Relaxed structures: Pt5S5Se4Te

One point defect at a time was put into Pt5S5Se4Te: S vacancy (site 5 of 5); Se vacancy (site 4 of 4); S-on-Pt antisite (site 1 of 5). The perfect cell has 45 atoms. Its lattice was held, and the atoms relaxed.

Pt5S5Se4Te (P3m1), relaxed in r2SCAN+D3(BJ):
{"group": "P3m1", "cell": {"a": 3.669, "c": 25.792}, "sites": [["Pt", "1a", 0, 0, 0.2073], ["Pt", "1a", 0, 0, 0.4038], ["Pt", "1a", 0, 0, 0.5882], ["Pt", "1a", 0, 0, 0.8065], ["Pt", "1a", 0, 0, 0.9979], ["S", "1b", "1/3", "2/3", 0.3587], ["S", "1b", "1/3", "2/3", 0.5431], ["S", "1c", "2/3", "1/3", 0.4488], ["S", "1c", "2/3", "1/3", 0.6334], ["S", "1c", "2/3", "1/3", 0.854], ["Se", "1b", "1/3", "2/3", 0.1558], ["Se", "1b", "1/3", "2/3", 0.9467], ["Se", "1c", "2/3", "1/3", 0.0495], ["Se", "1c", "2/3", "1/3", 0.2587], ["Te", "1b", "1/3", "2/3", 0.7476]]}

Pt5S5Se4Te (P3m1), relaxed in rVV10:
{"group": "P3m1", "cell": {"a": 3.754, "c": 25.56}, "sites": [["Pt", "1a", 0, 0, 0.2068], ["Pt", "1a", 0, 0, 0.4037], ["Pt", "1a", 0, 0, 0.5898], ["Pt", "1a", 0, 0, 0.8042], ["Pt", "1a", 0, 0, 0.9994], ["S", "1b", "1/3", "2/3", 0.3574], ["S", "1b", "1/3", "2/3", 0.5434], ["S", "1c", "2/3", "1/3", 0.4499], ["S", "1c", "2/3", "1/3", 0.636], ["S", "1c", "2/3", "1/3", 0.853], ["Se", "1b", "1/3", "2/3", 0.1539], ["Se", "1b", "1/3", "2/3", 0.9466], ["Se", "1c", "2/3", "1/3", 0.0523], ["Se", "1c", "2/3", "1/3", 0.2597], ["Te", "1b", "1/3", "2/3", 0.744]]}

Pt5S5Se4Te (P3m1), relaxed in r2SCAN+rVV10:
{"group": "P3m1", "cell": {"a": 3.67, "c": 25.951}, "sites": [["Pt", "1a", 0, 0, 0.2074], ["Pt", "1a", 0, 0, 0.4039], ["Pt", "1a", 0, 0, 0.5879], ["Pt", "1a", 0, 0, 0.8068], ["Pt", "1a", 0, 0, 0.9977], ["S", "1b", "1/3", "2/3", 0.4487], ["S", "1b", "1/3", "2/3", 0.6329], ["S", "1b", "1/3", "2/3", 0.8541], ["S", "1c", "2/3", "1/3", 0.3589], ["S", "1c", "2/3", "1/3", 0.5429], ["Se", "1b", "1/3", "2/3", 0.0492], ["Se", "1b", "1/3", "2/3", 0.2586], ["Se", "1c", "2/3", "1/3", 0.1561], ["Se", "1c", "2/3", "1/3", 0.9468], ["Te", "1c", "2/3", "1/3", 0.7481]]}

A neutral S vacancy (site 5 of 5) in Pt5S5Se4Te (P3m1), 45-atom cell, relaxed in r2SCAN+D3(BJ):
{"group": "P31m", "cell": {"a": 6.355, "c": 25.792}, "sites": [["Pt", "3c", 0, 0.3311, 0.4043], ["Pt", "3c", 0, 0.3334, 0.9997], ["Pt", "3c", 0, 0.3334, 0.8057], ["Pt", "3c", 0, 0.3341, 0.5843], ["Pt", "3c", 0, 0.3342, 0.2106], ["S", "1a", 0, 0, 0.5379], ["S", "2b", "1/3", "2/3", 0.3593], ["S", "2b", "1/3", "2/3", 0.5394], ["S", "3c", 0, 0.6667, 0.8534], ["S", "3c", 0, 0.6683, 0.6295], ["S", "3c", 0, 0.683, 0.4466], ["Se", "1a", 0, 0, 0.1598], ["Se", "1a", 0, 0, 0.9485], ["Se", "2b", "1/3", "2/3", 0.159], ["Se", "2b", "1/3", "2/3", 0.9485], ["Se", "3c", 0, 0.6667, 0.0514], ["Se", "3c", 0, 0.6696, 0.2624], ["Te", "1a", 0, 0, 0.7468], ["Te", "2b", "1/3", "2/3", 0.7469]]}

A neutral S vacancy (site 5 of 5) in Pt5S5Se4Te (P3m1), 45-atom cell, relaxed in rVV10:
{"group": "P31m", "cell": {"a": 6.502, "c": 25.56}, "sites": [["Pt", "3c", 0, 0.3299, 0.596], ["Pt", "3c", 0, 0.3334, 0.9994], ["Pt", "3c", 0, 0.3335, 0.1965], ["Pt", "3c", 0, 0.3344, 0.7907], ["Pt", "3c", 0, 0.3344, 0.4128], ["S", "1a", 0, 0, 0.4609], ["S", "2b", "1/3", "2/3", 0.459], ["S", "2b", "1/3", "2/3", 0.6416], ["S", "3c", 0, 0.6668, 0.1476], ["S", "3c", 0, 0.6694, 0.3667], ["S", "3c", 0, 0.6869, 0.5524], ["Se", "1a", 0, 0, 0.0523], ["Se", "1a", 0, 0, 0.8428], ["Se", "2b", "1/3", "2/3", 0.0523], ["Se", "2b", "1/3", "2/3", 0.8438], ["Se", "3c", 0, 0.6666, 0.9464], ["Se", "3c", 0, 0.6694, 0.7373], ["Te", "1a", 0, 0, 0.2568], ["Te", "2b", "1/3", "2/3", 0.2567]]}

A neutral S vacancy (site 5 of 5) in Pt5S5Se4Te (P3m1), 45-atom cell, relaxed in r2SCAN+rVV10:
{"group": "P31m", "cell": {"a": 6.356, "c": 25.951}, "sites": [["Pt", "3c", 0, 0.6658, 0.211], ["Pt", "3c", 0, 0.6659, 0.5838], ["Pt", "3c", 0, 0.6666, 0.8058], ["Pt", "3c", 0, 0.6666, 0.9995], ["Pt", "3c", 0, 0.669, 0.4045], ["S", "1a", 0, 0, 0.5377], ["S", "2b", "1/3", "2/3", 0.3596], ["S", "2b", "1/3", "2/3", 0.5391], ["S", "3c", 0, 0.3175, 0.4467], ["S", "3c", 0, 0.3319, 0.6288], ["S", "3c", 0, 0.3333, 0.8533], ["Se", "1a", 0, 0, 0.1604], ["Se", "1a", 0, 0, 0.9485], ["Se", "2b", "1/3", "2/3", 0.1596], ["Se", "2b", "1/3", "2/3", 0.9485], ["Se", "3c", 0, 0.3304, 0.2626], ["Se", "3c", 0, 0.3333, 0.051], ["Te", "1a", 0, 0, 0.7471], ["Te", "2b", "1/3", "2/3", 0.7472]]}

A neutral Se vacancy (site 4 of 4) in Pt5S5Se4Te (P3m1), 45-atom cell, relaxed in r2SCAN+D3(BJ):
{"group": "P31m", "cell": {"a": 6.355, "c": 25.792}, "sites": [["Pt", "3c", 0, 0.3271, 0.2078], ["Pt", "3c", 0, 0.3335, 0.8085], ["Pt", "3c", 0, 0.3336, 0.5865], ["Pt", "3c", 0, 0.334, 0.3999], ["Pt", "3c", 0, 0.3343, 0.0021], ["S", "1a", 0, 0, 0.3536], ["S", "1a", 0, 0, 0.5412], ["S", "2b", "1/3", "2/3", 0.355], ["S", "2b", "1/3", "2/3", 0.5413], ["S", "3c", 0, 0.6666, 0.8561], ["S", "3c", 0, 0.667, 0.6317], ["S", "3c", 0, 0.6676, 0.4449], ["Se", "1a", 0, 0, 0.9515], ["Se", "2b", "1/3", "2/3", 0.1561], ["Se", "2b", "1/3", "2/3", 0.9507], ["Se", "3c", 0, 0.6693, 0.054], ["Se", "3c", 0, 0.6723, 0.2568], ["Te", "1a", 0, 0, 0.7497], ["Te", "2b", "1/3", "2/3", 0.7495]]}

A neutral Se vacancy (site 4 of 4) in Pt5S5Se4Te (P3m1), 45-atom cell, relaxed in rVV10:
{"group": "P31m", "cell": {"a": 6.502, "c": 25.56}, "sites": [["Pt", "3c", 0, 0.327, 0.7927], ["Pt", "3c", 0, 0.3336, 0.1945], ["Pt", "3c", 0, 0.3337, 0.4112], ["Pt", "3c", 0, 0.3343, 0.5986], ["Pt", "3c", 0, 0.3346, 0.9986], ["S", "1a", 0, 0, 0.4577], ["S", "1a", 0, 0, 0.6462], ["S", "2b", "1/3", "2/3", 0.4576], ["S", "2b", "1/3", "2/3", 0.6445], ["S", "3c", 0, 0.6664, 0.1456], ["S", "3c", 0, 0.6671, 0.3649], ["S", "3c", 0, 0.6682, 0.5524], ["Se", "1a", 0, 0, 0.0505], ["Se", "2b", "1/3", "2/3", 0.0514], ["Se", "2b", "1/3", "2/3", 0.8457], ["Se", "3c", 0, 0.6691, 0.9451], ["Se", "3c", 0, 0.6743, 0.7422], ["Te", "1a", 0, 0, 0.2546], ["Te", "2b", "1/3", "2/3", 0.2548]]}

A neutral Se vacancy (site 4 of 4) in Pt5S5Se4Te (P3m1), 45-atom cell, relaxed in r2SCAN+rVV10:
{"group": "P31m", "cell": {"a": 6.356, "c": 25.951}, "sites": [["Pt", "3c", 0, 0.6657, 0.0022], ["Pt", "3c", 0, 0.666, 0.3996], ["Pt", "3c", 0, 0.6664, 0.586], ["Pt", "3c", 0, 0.6665, 0.8089], ["Pt", "3c", 0, 0.673, 0.208], ["S", "1a", 0, 0, 0.3535], ["S", "1a", 0, 0, 0.5409], ["S", "2b", "1/3", "2/3", 0.3549], ["S", "2b", "1/3", "2/3", 0.541], ["S", "3c", 0, 0.3325, 0.4445], ["S", "3c", 0, 0.3331, 0.6311], ["S", "3c", 0, 0.3334, 0.8563], ["Se", "1a", 0, 0, 0.9519], ["Se", "2b", "1/3", "2/3", 0.1565], ["Se", "2b", "1/3", "2/3", 0.9511], ["Se", "3c", 0, 0.3279, 0.2568], ["Se", "3c", 0, 0.3308, 0.054], ["Te", "1a", 0, 0, 0.7503], ["Te", "2b", "1/3", "2/3", 0.7502]]}

A neutral S-on-Pt antisite (site 1 of 5) in Pt5S5Se4Te (P3m1), 45-atom cell, relaxed in r2SCAN+D3(BJ):
{"group": "P31m", "cell": {"a": 6.355, "c": 25.792}, "sites": [["Pt", "1a", 0, 0, 0.2083], ["Pt", "1a", 0, 0, 0.4039], ["Pt", "1a", 0, 0, 0.5879], ["Pt", "1a", 0, 0, 0.8049], ["Pt", "2b", "1/3", "2/3", 0.2082], ["Pt", "2b", "1/3", "2/3", 0.4039], ["Pt", "2b", "1/3", "2/3", 0.5878], ["Pt", "2b", "1/3", "2/3", 0.8042], ["Pt", "2b", "1/3", "2/3", 0.9992], ["S", "1a", 0, 0, 0.9988], ["S", "3c", 0, 0.3334, 0.4489], ["S", "3c", 0, 0.3336, 0.6329], ["S", "3c", 0, 0.3358, 0.8525], ["S", "3c", 0, 0.6666, 0.3588], ["S", "3c", 0, 0.6668, 0.5427], ["Se", "3c", 0, 0.3331, 0.2595], ["Se", "3c", 0, 0.3408, 0.053], ["Se", "3c", 0, 0.6619, 0.9459], ["Se", "3c", 0, 0.6662, 0.1565], ["Te", "3c", 0, 0.6684, 0.7459]]}

A neutral S-on-Pt antisite (site 1 of 5) in Pt5S5Se4Te (P3m1), 45-atom cell, relaxed in rVV10:
{"group": "P31m", "cell": {"a": 6.502, "c": 25.56}, "sites": [["Pt", "1a", 0, 0, 0.1966], ["Pt", "1a", 0, 0, 0.4107], ["Pt", "1a", 0, 0, 0.5961], ["Pt", "1a", 0, 0, 0.7921], ["Pt", "2b", "1/3", "2/3", 0.0001], ["Pt", "2b", "1/3", "2/3", 0.1972], ["Pt", "2b", "1/3", "2/3", 0.4107], ["Pt", "2b", "1/3", "2/3", 0.5961], ["Pt", "2b", "1/3", "2/3", 0.7922], ["S", "1a", 0, 0, 0.0013], ["S", "3c", 0, 0.3334, 0.55], ["S", "3c", 0, 0.3337, 0.3645], ["S", "3c", 0, 0.3359, 0.1476], ["S", "3c", 0, 0.6665, 0.6423], ["S", "3c", 0, 0.6667, 0.4571], ["Se", "3c", 0, 0.3329, 0.7395], ["Se", "3c", 0, 0.3415, 0.9449], ["Se", "3c", 0, 0.659, 0.0552], ["Se", "3c", 0, 0.6657, 0.8454], ["Te", "3c", 0, 0.6682, 0.2569]]}

A neutral S-on-Pt antisite (site 1 of 5) in Pt5S5Se4Te (P3m1), 45-atom cell, relaxed in r2SCAN+rVV10:
{"group": "P31m", "cell": {"a": 6.356, "c": 25.951}, "sites": [["Pt", "1a", 0, 0, 0.2085], ["Pt", "1a", 0, 0, 0.4039], ["Pt", "1a", 0, 0, 0.5874], ["Pt", "1a", 0, 0, 0.8051], ["Pt", "2b", "1/3", "2/3", 0.2084], ["Pt", "2b", "1/3", "2/3", 0.4039], ["Pt", "2b", "1/3", "2/3", 0.5874], ["Pt", "2b", "1/3", "2/3", 0.8044], ["Pt", "2b", "1/3", "2/3", 0.9992], ["S", "1a", 0, 0, 0.9989], ["S", "3c", 0, 0.3332, 0.5424], ["S", "3c", 0, 0.3334, 0.3589], ["S", "3c", 0, 0.6642, 0.8524], ["S", "3c", 0, 0.6664, 0.6324], ["S", "3c", 0, 0.6666, 0.4487], ["Se", "3c", 0, 0.3337, 0.157], ["Se", "3c", 0, 0.3381, 0.9461], ["Se", "3c", 0, 0.6588, 0.0529], ["Se", "3c", 0, 0.6668, 0.2595], ["Te", "3c", 0, 0.3316, 0.7463]]}
